Relaxed structures: ZrS

The outermost plane of S on both faces of a (10-10) film of ZrS was replaced by N or Se. The film has 16 atoms in its cell. They relaxed, at the in-plane lattice that an earlier step gave it.

A (10-10) film of ZrS, about 12 Å thick, relaxed in PBEsol:
16
Lattice="3.3586 0 0 0 7.0024 0 0 0 23.665" pbc="T T F"
S 0 1.751 6.466
Zr 1.679 0.114 7.577
Zr 1.679 3.387 7.577
S 0 5.252 8.304
S 1.679 1.751 9.446
Zr 0 3.52 10.325
Zr 0 6.984 10.325
S 1.679 5.252 11.362
S 0 1.751 12.303
Zr 1.679 0.019 13.34
Zr 1.679 3.482 13.34
S 0 5.252 14.219
S 1.679 1.751 15.361
Zr 0 3.616 16.088
Zr 0 6.888 16.088
S 1.679 5.252 17.199

A (10-10) film of ZrS, about 12 Å thick, relaxed in r2SCAN:
16
Lattice="3.3586 0 0 0 7.0024 0 0 0 23.665" pbc="T T F"
S 0 1.751 6.309
Zr 1.679 0.121 7.484
Zr 1.679 3.38 7.484
S 0 5.252 8.2
S 1.679 1.751 9.375
Zr 0 3.525 10.246
Zr 0 6.978 10.246
S 1.679 5.252 11.362
S 0 1.751 12.303
Zr 1.679 0.024 13.419
Zr 1.679 3.477 13.419
S 0 5.252 14.29
S 1.679 1.751 15.465
Zr 0 3.623 16.181
Zr 0 6.881 16.181
S 1.679 5.252 17.356

A (10-10) film of ZrS, about 12 Å thick, with N for the outermost S, relaxed in PBEsol:
16
Lattice="3.3586 0 0 0 7.0024 0 0 0 23.733" pbc="T T F"
N 0 1.751 7.094
Zr 1.679 0.326 7.528
Zr 1.679 3.176 7.528
S 0 5.252 8.249
S 1.679 1.751 9.574
Zr 0 3.536 10.399
Zr 0 6.967 10.399
S 1.679 5.252 11.378
S 0 1.751 12.355
Zr 1.679 0.035 13.334
Zr 1.679 3.466 13.334
S 0 5.252 14.159
S 1.679 1.751 15.484
Zr 0 3.827 16.205
Zr 0 6.677 16.205
N 1.679 5.252 16.639

A (10-10) film of ZrS, about 12 Å thick, with N for the outermost S, relaxed in r2SCAN:
16
Lattice="3.3586 0 0 0 7.0024 0 0 0 23.733" pbc="T T F"
N 0 1.751 6.968
Zr 1.679 0.328 7.423
Zr 1.679 3.174 7.423
S 0 5.252 8.155
S 1.679 1.751 9.493
Zr 0 3.532 10.356
Zr 0 6.972 10.356
S 1.679 5.252 11.38
S 0 1.751 12.353
Zr 1.679 0.031 13.377
Zr 1.679 3.471 13.377
S 0 5.252 14.24
S 1.679 1.751 15.578
Zr 0 3.829 16.31
Zr 0 6.675 16.31
N 1.679 5.252 16.765

A (10-10) film of ZrS, about 12 Å thick, with Se for the outermost S, relaxed in PBEsol:
16
Lattice="3.3586 0 0 0 7.0024 0 0 0 23.733" pbc="T T F"
Se 0 1.751 6.284
Zr 1.679 0.078 7.611
Zr 1.679 3.423 7.611
S 0 5.252 8.361
S 1.679 1.751 9.451
Zr 0 3.514 10.353
Zr 0 6.989 10.353
S 1.679 5.252 11.396
S 0 1.751 12.337
Zr 1.679 0.013 13.38
Zr 1.679 3.488 13.38
S 0 5.252 14.282
S 1.679 1.751 15.372
Zr 0 3.579 16.122
Zr 0 6.924 16.122
Se 1.679 5.252 17.449

A (10-10) film of ZrS, about 12 Å thick, with Se for the outermost S, relaxed in r2SCAN:
16
Lattice="3.3586 0 0 0 7.0024 0 0 0 23.733" pbc="T T F"
Se 0 1.751 6.136
Zr 1.679 0.09 7.521
Zr 1.679 3.411 7.521
S 0 5.252 8.254
S 1.679 1.751 9.382
Zr 0 3.521 10.274
Zr 0 6.983 10.274
S 1.679 5.252 11.396
S 0 1.751 12.337
Zr 1.679 0.02 13.459
Zr 1.679 3.482 13.459
S 0 5.252 14.351
S 1.679 1.751 15.48
Zr 0 3.591 16.213
Zr 0 6.913 16.213
Se 1.679 5.252 17.597
